Relaxed structures: YMoN3

In YMoN3, every Y atom was replaced by Sc, La or Bi. Each began in the structure of YMoN3, and the atoms and the lattice relaxed within its symmetry.

YMoN3 (Pmc21), relaxed in r2SCAN+SOC (our DFT code):
{"group": "Pmc2_1", "cell": {"a": 3.534, "b": 5.966, "c": 6.174}, "sites": [["Mo", "2b", 0.5, 0.3072, 0.4723], ["N", "2a", 0, 0.2268, 0.3671], ["N", "2b", 0.5, 0.1079, 0.7001], ["N", "2b", 0.5, 0.4169, 0.0815], ["Y", "2a", 0, 0.1538, 0.9993]]}

YMoN3 (Pmc21), relaxed in r2SCAN-L (VASP):
{"group": "Pmc2_1", "cell": {"a": 3.538, "b": 5.974, "c": 6.168}, "sites": [["Mo", "2b", 0.5, 0.3078, 0.472], ["N", "2a", 0, 0.2263, 0.3666], ["N", "2b", 0.5, 0.1078, 0.7012], ["N", "2b", 0.5, 0.4153, 0.0818], ["Y", "2a", 0, 0.1531, 0.9987]]}

YMoN3 (Pmc21), relaxed in r2SCANh (our DFT code):
{"group": "Pmc2_1", "cell": {"a": 3.528, "b": 5.95, "c": 6.165}, "sites": [["Mo", "2b", 0.5, 0.3068, 0.4727], ["N", "2a", 0, 0.227, 0.3673], ["N", "2b", 0.5, 0.108, 0.6996], ["N", "2b", 0.5, 0.418, 0.0812], ["Y", "2a", 0, 0.1541, 0.9995]]}

ScMoN3 (Pmc21), relaxed in PBEsol (our DFT code):
{"group": "Pmc2_1", "cell": {"a": 3.425, "b": 5.752, "c": 5.903}, "sites": [["Mo", "2b", 0.5, 0.3063, 0.4676], ["N", "2a", 0, 0.2078, 0.3584], ["N", "2b", 0.5, 0.1136, 0.7148], ["N", "2b", 0.5, 0.4016, 0.077], ["Sc", "2a", 0, 0.1476, 0.0025]]}

ScMoN3 (Pmc21), relaxed in r2SCAN (our DFT code):
{"group": "Pmc2_1", "cell": {"a": 3.431, "b": 5.79, "c": 5.993}, "sites": [["Mo", "2b", 0.5, 0.3067, 0.4699], ["N", "2a", 0, 0.2082, 0.3597], ["N", "2b", 0.5, 0.1151, 0.7115], ["N", "2b", 0.5, 0.4026, 0.0732], ["Sc", "2a", 0, 0.1476, 0.006]]}

ScMoN3 (Pmc21), relaxed in r2SCAN+SOC (our DFT code):
{"group": "Pmc2_1", "cell": {"a": 3.431, "b": 5.789, "c": 5.992}, "sites": [["Mo", "2b", 0.5, 0.3067, 0.4699], ["N", "2a", 0, 0.2082, 0.3597], ["N", "2b", 0.5, 0.1151, 0.7115], ["N", "2b", 0.5, 0.4026, 0.0732], ["Sc", "2a", 0, 0.1476, 0.006]]}

ScMoN3 (Pmc21), relaxed in r2SCAN-L (VASP):
{"group": "Pmc2_1", "cell": {"a": 3.434, "b": 5.813, "c": 5.985}, "sites": [["Mo", "2b", 0.5, 0.3062, 0.47], ["N", "2a", 0, 0.2064, 0.3591], ["N", "2b", 0.5, 0.1168, 0.7147], ["N", "2b", 0.5, 0.4024, 0.0732], ["Sc", "2a", 0, 0.1497, 0.0033]]}

ScMoN3 (Pmc21), relaxed in r2SCANh (our DFT code):
{"group": "Pmc2_1", "cell": {"a": 3.428, "b": 5.767, "c": 5.986}, "sites": [["Mo", "2b", 0.5, 0.3068, 0.47], ["N", "2a", 0, 0.209, 0.3601], ["N", "2b", 0.5, 0.1141, 0.7097], ["N", "2b", 0.5, 0.4031, 0.0731], ["Sc", "2a", 0, 0.1466, 0.0073]]}

LaMoN3 (Pmc21), relaxed in r2SCAN+SOC (our DFT code):
{"group": "Pmc2_1", "cell": {"a": 3.808, "b": 5.887, "c": 6.111}, "sites": [["La", "2a", 0, 0.1938, 0.9804], ["Mo", "2b", 0.5, 0.2861, 0.4682], ["N", "2a", 0, 0.2441, 0.38], ["N", "2b", 0.5, 0.0678, 0.6818], ["N", "2b", 0.5, 0.4496, 0.11]]}

LaMoN3 (Pmc21), relaxed in r2SCAN-L (VASP):
{"group": "Pmc2_1", "cell": {"a": 3.786, "b": 5.941, "c": 6.15}, "sites": [["La", "2a", 0, 0.1849, 0.9825], ["Mo", "2b", 0.5, 0.2923, 0.4685], ["N", "2a", 0, 0.2435, 0.3785], ["N", "2b", 0.5, 0.0749, 0.6827], ["N", "2b", 0.5, 0.4437, 0.108]]}

LaMoN3 (Pmc21), relaxed in r2SCANh (our DFT code):
{"group": "Pmc2_1", "cell": {"a": 3.782, "b": 5.9, "c": 6.135}, "sites": [["La", "2a", 0, 0.1901, 0.9819], ["Mo", "2b", 0.5, 0.2884, 0.4695], ["N", "2a", 0, 0.2434, 0.3788], ["N", "2b", 0.5, 0.0714, 0.6807], ["N", "2b", 0.5, 0.4494, 0.1093]]}

BiMoN3 (Pmc21), relaxed in PBEsol (our DFT code):
{"group": "Pmc2_1", "cell": {"a": 3.696, "b": 5.952, "c": 6.331}, "sites": [["Bi", "2a", 0, 0.1641, 0.0254], ["Mo", "2b", 0.5, 0.3105, 0.4621], ["N", "2a", 0, 0.2621, 0.3666], ["N", "2b", 0.5, 0.0528, 0.6349], ["N", "2b", 0.5, 0.4498, 0.1313]]}

BiMoN3 (Pmc21), relaxed in r2SCAN (our DFT code):
{"group": "Pmc2_1", "cell": {"a": 3.71, "b": 5.969, "c": 6.466}, "sites": [["Bi", "2a", 0, 0.1737, 0.0318], ["Mo", "2b", 0.5, 0.3028, 0.4635], ["N", "2a", 0, 0.2616, 0.3644], ["N", "2b", 0.5, 0.0447, 0.6284], ["N", "2b", 0.5, 0.4631, 0.1322]]}

BiMoN3 (Pmc21), relaxed in r2SCAN+SOC (our DFT code):
{"group": "Pmc2_1", "cell": {"a": 3.719, "b": 6.003, "c": 6.425}, "sites": [["Bi", "2a", 0, 0.1749, 0.0298], ["Mo", "2b", 0.5, 0.3026, 0.4634], ["N", "2a", 0, 0.2641, 0.3641], ["N", "2b", 0.5, 0.038, 0.6227], ["N", "2b", 0.5, 0.4727, 0.1404]]}

BiMoN3 (Pmc21), relaxed in r2SCAN-L (VASP):
{"group": "Pmc2_1", "cell": {"a": 3.728, "b": 5.985, "c": 6.443}, "sites": [["Bi", "2a", 0, 0.1744, 0.0288], ["Mo", "2b", 0.5, 0.3027, 0.4633], ["N", "2a", 0, 0.2624, 0.3645], ["N", "2b", 0.5, 0.042, 0.6281], ["N", "2b", 0.5, 0.4648, 0.1356]]}

BiMoN3 (Pmc21), relaxed in r2SCANh (our DFT code):
{"group": "Pmc2_1", "cell": {"a": 3.705, "b": 5.941, "c": 6.447}, "sites": [["Bi", "2a", 0, 0.1759, 0.0314], ["Mo", "2b", 0.5, 0.2997, 0.464], ["N", "2a", 0, 0.2608, 0.3638], ["N", "2b", 0.5, 0.0404, 0.6272], ["N", "2b", 0.5, 0.4689, 0.1339]]}

BiMoN3 (Pmc21), held on the lattice of YMoN3, relaxed in HSE06 (our DFT code):
{"group": "Pmc2_1", "cell": {"a": 3.524, "b": 5.932, "c": 6.157}, "sites": [["Bi", "2a", 0, 0.1649, 0.012], ["Mo", "2b", 0.5, 0.3056, 0.4676], ["N", "2a", 0, 0.2513, 0.3621], ["N", "2b", 0.5, 0.0505, 0.646], ["N", "2b", 0.5, 0.4537, 0.1326]]}

BiMoN3 (Pmc21), held on the lattice of YMoN3, relaxed in PBEsol (our DFT code):
{"group": "Pmc2_1", "cell": {"a": 3.535, "b": 5.904, "c": 6.067}, "sites": [["Bi", "2a", 0, 0.1586, 0.0033], ["Mo", "2b", 0.5, 0.3123, 0.466], ["N", "2a", 0, 0.247, 0.3668], ["N", "2b", 0.5, 0.0668, 0.6632], ["N", "2b", 0.5, 0.4306, 0.121]]}

BiMoN3 (Pmc21), held on the lattice of YMoN3, relaxed in r2SCAN (our DFT code):
{"group": "Pmc2_1", "cell": {"a": 3.534, "b": 5.967, "c": 6.174}, "sites": [["Bi", "2a", 0, 0.1656, 0.0116], ["Mo", "2b", 0.5, 0.3069, 0.4676], ["N", "2a", 0, 0.2504, 0.363], ["N", "2b", 0.5, 0.0533, 0.6487], ["N", "2b", 0.5, 0.4476, 0.1294]]}

BiMoN3 (Pmc21), held on the lattice of YMoN3, relaxed in r2SCAN+SOC (our DFT code):
{"group": "Pmc2_1", "cell": {"a": 3.534, "b": 5.966, "c": 6.174}, "sites": [["Bi", "2a", 0, 0.1825, 0.0085], ["Mo", "2b", 0.5, 0.2969, 0.4688], ["N", "2a", 0, 0.2556, 0.3589], ["N", "2b", 0.5, 0.0273, 0.6319], ["N", "2b", 0.5, 0.4773, 0.1522]]}

BiMoN3 (Pmc21), held on the lattice of YMoN3, relaxed in r2SCAN-L (VASP):
{"group": "Pmc2_1", "cell": {"a": 3.539, "b": 5.974, "c": 6.168}, "sites": [["Bi", "2a", 0, 0.1674, 0.0087], ["Mo", "2b", 0.5, 0.306, 0.4679], ["N", "2a", 0, 0.2502, 0.3626], ["N", "2b", 0.5, 0.0519, 0.6503], ["N", "2b", 0.5, 0.4479, 0.1308]]}

BiMoN3 (Pmc21), held on the lattice of YMoN3, relaxed in r2SCANh (our DFT code):
{"group": "Pmc2_1", "cell": {"a": 3.528, "b": 5.949, "c": 6.165}, "sites": [["Bi", "2a", 0, 0.1699, 0.0117], ["Mo", "2b", 0.5, 0.3029, 0.4682], ["N", "2a", 0, 0.2511, 0.3615], ["N", "2b", 0.5, 0.0444, 0.6429], ["N", "2b", 0.5, 0.4585, 0.1361]]}
